Relaxed structures: Ba2TaIrO6

Biaxial strain was applied to Ba2TaIrO6 in the (001) plane. Positive strain is tensile. The atoms and the rest of the lattice relaxed, so that the only stress is the imposed one.

Ba2TaIrO6 (P4/mmm), relaxed in LDA (SIESTA):
{"group": "P4/mmm", "cell": {"a": 4.05, "c": 7.901}, "sites": [["Ba", "2g", 0, 0, 0.2685], ["Ir", "1d", 0.5, 0.5, 0.5], ["O", "2e", 0, 0.5, 0.5], ["O", "2f", 0, 0.5, 0], ["O", "2h", 0.5, 0.5, 0.245], ["Ta", "1c", 0.5, 0.5, 0]]}

Ba2TaIrO6 (P4/mmm), +1.5% biaxial strain in the (001) plane, relaxed in r2SCAN (VASP):
{"group": "P4/mmm", "cell": {"a": 4.17, "c": 7.981}, "sites": [["Ba", "2g", 0, 0, 0.2721], ["Ir", "1d", 0.5, 0.5, 0.5], ["O", "2e", 0, 0.5, 0.5], ["O", "2f", 0, 0.5, 0], ["O", "2h", 0.5, 0.5, 0.2424], ["Ta", "1c", 0.5, 0.5, 0]]}

Ba2TaIrO6 (P4/mmm), +1.5% biaxial strain in the (001) plane, relaxed in PBEsol (GPAW):
{"group": "P4/mmm", "cell": {"a": 4.147, "c": 7.919}, "sites": [["Ba", "2g", 0, 0, 0.2696], ["Ir", "1d", 0.5, 0.5, 0.5], ["O", "2e", 0, 0.5, 0.5], ["O", "2f", 0, 0.5, 0], ["O", "2h", 0.5, 0.5, 0.2451], ["Ta", "1c", 0.5, 0.5, 0]]}

Ba2TaIrO6 (P4/mmm), +1.5% biaxial strain in the (001) plane, relaxed in LDA (SIESTA):
{"group": "P4/mmm", "cell": {"a": 4.111, "c": 7.855}, "sites": [["Ba", "2g", 0, 0, 0.2683], ["Ir", "1d", 0.5, 0.5, 0.5], ["O", "2e", 0, 0.5, 0.5], ["O", "2f", 0, 0.5, 0], ["O", "2h", 0.5, 0.5, 0.2449], ["Ta", "1c", 0.5, 0.5, 0]]}

Ba2TaIrO6 (P4/mmm), +3% biaxial strain in the (001) plane, relaxed in r2SCAN (VASP):
{"group": "P4/mmm", "cell": {"a": 4.232, "c": 7.935}, "sites": [["Ba", "2g", 0, 0, 0.2721], ["Ir", "1d", 0.5, 0.5, 0.5], ["O", "2e", 0, 0.5, 0.5], ["O", "2f", 0, 0.5, 0], ["O", "2h", 0.5, 0.5, 0.2422], ["Ta", "1c", 0.5, 0.5, 0]]}

Ba2TaIrO6 (P4/mmm), +3% biaxial strain in the (001) plane, relaxed in PBEsol (GPAW):
{"group": "P4/mmm", "cell": {"a": 4.209, "c": 7.877}, "sites": [["Ba", "2g", 0, 0, 0.2695], ["Ir", "1d", 0.5, 0.5, 0.5], ["O", "2e", 0, 0.5, 0.5], ["O", "2f", 0, 0.5, 0], ["O", "2h", 0.5, 0.5, 0.245], ["Ta", "1c", 0.5, 0.5, 0]]}

Ba2TaIrO6 (P4/mmm), +3% biaxial strain in the (001) plane, relaxed in LDA (SIESTA):
{"group": "P4/mmm", "cell": {"a": 4.172, "c": 7.811}, "sites": [["Ba", "2g", 0, 0, 0.2682], ["Ir", "1d", 0.5, 0.5, 0.5], ["O", "2e", 0, 0.5, 0.5], ["O", "2f", 0, 0.5, 0], ["O", "2h", 0.5, 0.5, 0.2449], ["Ta", "1c", 0.5, 0.5, 0]]}

Ba2TaIrO6 (P4/mmm), +4.5% biaxial strain in the (001) plane, relaxed in r2SCAN (VASP):
{"group": "P4/mmm", "cell": {"a": 4.294, "c": 7.893}, "sites": [["Ba", "2g", 0, 0, 0.272], ["Ir", "1d", 0.5, 0.5, 0.5], ["O", "2e", 0, 0.5, 0.5], ["O", "2f", 0, 0.5, 0], ["O", "2h", 0.5, 0.5, 0.2422], ["Ta", "1c", 0.5, 0.5, 0]]}

Ba2TaIrO6 (P4/mmm), +4.5% biaxial strain in the (001) plane, relaxed in PBEsol (GPAW):
{"group": "P4/mmm", "cell": {"a": 4.27, "c": 7.836}, "sites": [["Ba", "2g", 0, 0, 0.2696], ["Ir", "1d", 0.5, 0.5, 0.5], ["O", "2e", 0, 0.5, 0.5], ["O", "2f", 0, 0.5, 0], ["O", "2h", 0.5, 0.5, 0.245], ["Ta", "1c", 0.5, 0.5, 0]]}

Ba2TaIrO6 (P4/mmm), +4.5% biaxial strain in the (001) plane, relaxed in LDA (SIESTA):
{"group": "P4/mmm", "cell": {"a": 4.233, "c": 7.771}, "sites": [["Ba", "2g", 0, 0, 0.2682], ["Ir", "1d", 0.5, 0.5, 0.5], ["O", "2e", 0, 0.5, 0.5], ["O", "2f", 0, 0.5, 0], ["O", "2h", 0.5, 0.5, 0.2449], ["Ta", "1c", 0.5, 0.5, 0]]}

Ba2TaIrO6 (P4/mmm), +4.5% biaxial strain in the (001) plane, other dimensions held, relaxed in r2SCAN (VASP):
{"group": "P4/mmm", "cell": {"a": 4.294, "c": 8.031}, "sites": [["Ba", "2g", 0, 0, 0.2736], ["Ir", "1d", 0.5, 0.5, 0.5], ["O", "2e", 0, 0.5, 0.5], ["O", "2f", 0, 0.5, 0], ["O", "2h", 0.5, 0.5, 0.241], ["Ta", "1c", 0.5, 0.5, 0]]}

Ba2TaIrO6 (P4/mmm), +4.5% biaxial strain in the (001) plane, other dimensions held, relaxed in PBEsol (GPAW):
{"group": "P4/mmm", "cell": {"a": 4.27, "c": 7.968}, "sites": [["Ba", "2g", 0, 0, 0.2712], ["Ir", "1d", 0.5, 0.5, 0.5], ["O", "2e", 0, 0.5, 0.5], ["O", "2f", 0, 0.5, 0], ["O", "2h", 0.5, 0.5, 0.244], ["Ta", "1c", 0.5, 0.5, 0]]}

Ba2TaIrO6 (P4/mmm), +4.5% biaxial strain in the (001) plane, other dimensions held, relaxed in LDA (SIESTA):
{"group": "P4/mmm", "cell": {"a": 4.233, "c": 7.901}, "sites": [["Ba", "2g", 0, 0, 0.2697], ["Ir", "1d", 0.5, 0.5, 0.5], ["O", "2e", 0, 0.5, 0.5], ["O", "2f", 0, 0.5, 0], ["O", "2h", 0.5, 0.5, 0.2439], ["Ta", "1c", 0.5, 0.5, 0]]}
